Relaxed structures: ThIr2

In ThIr2, one Th atom in 8 was replaced by La, Lu or Ta. All runs used one cell of 24 atoms, in which the atoms and the lattice relaxed.

ThIr2 (Fd-3m), relaxed in r2SCAN:
{"group": "Fd-3m", "origin": 2, "cell": {"a": 7.674}, "sites": [["Ir", "16d", 0, 0, 0.5], ["Th", "8a", 0.125, 0.125, 0.125]]}

La substituting for Th in ThIr2 (Fd-3m), 1 in 8, relaxed in r2SCAN:
{"group": "P-43m", "cell": {"a": 7.678}, "sites": [["Ir", "4e", 0.3757, 0.3757, 0.6243], ["Ir", "12i", 0.1267, 0.1267, 0.6227], ["La", "1a", 0, 0, 0], ["Th", "3c", 0, 0.5, 0.5], ["Th", "4e", 0.2462, 0.2462, 0.2462]]}

La substituting for Th in ThIr2 (Fd-3m), 1 in 8, relaxed in PBEsol:
{"group": "P-43m", "cell": {"a": 7.62}, "sites": [["Ir", "4e", 0.3757, 0.3757, 0.6243], ["Ir", "12i", 0.1264, 0.1264, 0.623], ["La", "1a", 0, 0, 0], ["Th", "3c", 0, 0.5, 0.5], ["Th", "4e", 0.2462, 0.2462, 0.2462]]}

Lu substituting for Th in ThIr2 (Fd-3m), 1 in 8, relaxed in r2SCAN:
{"group": "P-43m", "cell": {"a": 7.655}, "sites": [["Ir", "4e", 0.3756, 0.3756, 0.6244], ["Ir", "12i", 0.124, 0.124, 0.6284], ["Lu", "1a", 0, 0, 0], ["Th", "3c", 0, 0.5, 0.5], ["Th", "4e", 0.2456, 0.2456, 0.2456]]}

Lu substituting for Th in ThIr2 (Fd-3m), 1 in 8, relaxed in PBEsol:
{"group": "P-43m", "cell": {"a": 7.6}, "sites": [["Ir", "4e", 0.3754, 0.3754, 0.6246], ["Ir", "12i", 0.124, 0.124, 0.628], ["Lu", "1a", 0, 0, 0], ["Th", "3c", 0, 0.5, 0.5], ["Th", "4e", 0.2463, 0.2463, 0.2463]]}

Ta substituting for Th in ThIr2 (Fd-3m), 1 in 8, relaxed in r2SCAN:
{"group": "P-43m", "cell": {"a": 7.634}, "sites": [["Ir", "4e", 0.3758, 0.3758, 0.6242], ["Ir", "12i", 0.121, 0.121, 0.6343], ["Ta", "1a", 0, 0, 0], ["Th", "3c", 0, 0.5, 0.5], ["Th", "4e", 0.2447, 0.2447, 0.2447]]}

Ta substituting for Th in ThIr2 (Fd-3m), 1 in 8, relaxed in PBEsol:
{"group": "P-43m", "cell": {"a": 7.579}, "sites": [["Ir", "4e", 0.3756, 0.3756, 0.6244], ["Ir", "12i", 0.1212, 0.1212, 0.6335], ["Ta", "1a", 0, 0, 0], ["Th", "3c", 0, 0.5, 0.5], ["Th", "4e", 0.2451, 0.2451, 0.2451]]}
